Relaxed structures: ScGaAl2N4

The amount of Cd in ScGaAl2N4 was varied, by putting it in place of one Al atom (site 3 of 4) in cells of 32 and 16 atoms. In each cell the atoms and the lattice relaxed.

Cd substituting for Al (site 3 of 4) in ScGaAl2N4 (Pmm2), 12.5% Cd, relaxed in PBEsol (VASP):
32
Lattice="-4.2911 4.2787 0 4.2911 4.2787 0 0 -4.2787 -8.4632" pbc="T T T"
N 2.146 2.005 -6.489
N -2.146 2.274 -6.489
Sc 0 -2.139 -6.398
Al 2.146 0 -6.429
Sc 0 2.139 -6.398
Cd -2.146 0 -6.32
N 0.175 0 -6.239
N -0.175 4.279 -6.239
Al 0.042 0 -4.181
Sc -2.146 2.126 -4.161
N 0 2.139 -4.194
Sc 2.146 2.153 -4.161
Al -0.042 4.279 -4.181
N 0 6.418 -4.194
N -2.146 4.279 -4.103
N 2.146 4.279 -4.016
N 0.006 0 -2.151
N -0.006 4.279 -2.151
Ga 0 2.139 -2.117
Al -2.146 4.279 -2.104
Al 2.146 4.279 -2.064
Ga 0 6.418 -2.117
N -2.146 2.126 -2.004
N 2.146 2.153 -2.004
N -2.146 4.279 -0.163
Ga 0.009 0 -0.079
N 0 2.139 -0.09
Ga -0.009 4.279 -0.079
N 2.146 4.279 -0.055
N 0 6.418 -0.09
Al -2.146 2.139 -0.049
Al 2.146 2.139 -0.049

Cd substituting for Al (site 3 of 4) in ScGaAl2N4 (Pmm2), 25% Cd, spin-polarized, relaxed in PBEsol (VASP):
16
Lattice="0 -4.2991 0 -4.3109 0 0 0 0 -8.6574" pbc="T T T"
N -2.155 -2.15 -6.712
Sc 0 -2.15 -6.543
Cd -2.155 0 -6.486
N 0 0 -6.253
N 0 -2.15 -4.271
Sc -2.155 -2.15 -4.209
Al 0 0 -4.234
N -2.155 0 -4.082
Ga 0 -2.15 -2.174
N 0 0 -2.202
N -2.155 -2.15 -2.061
Al -2.155 0 -2.147
N -2.155 0 -0.199
Ga 0 0 -0.18
Al -2.155 -2.15 -0.09
N 0 -2.15 -0.102
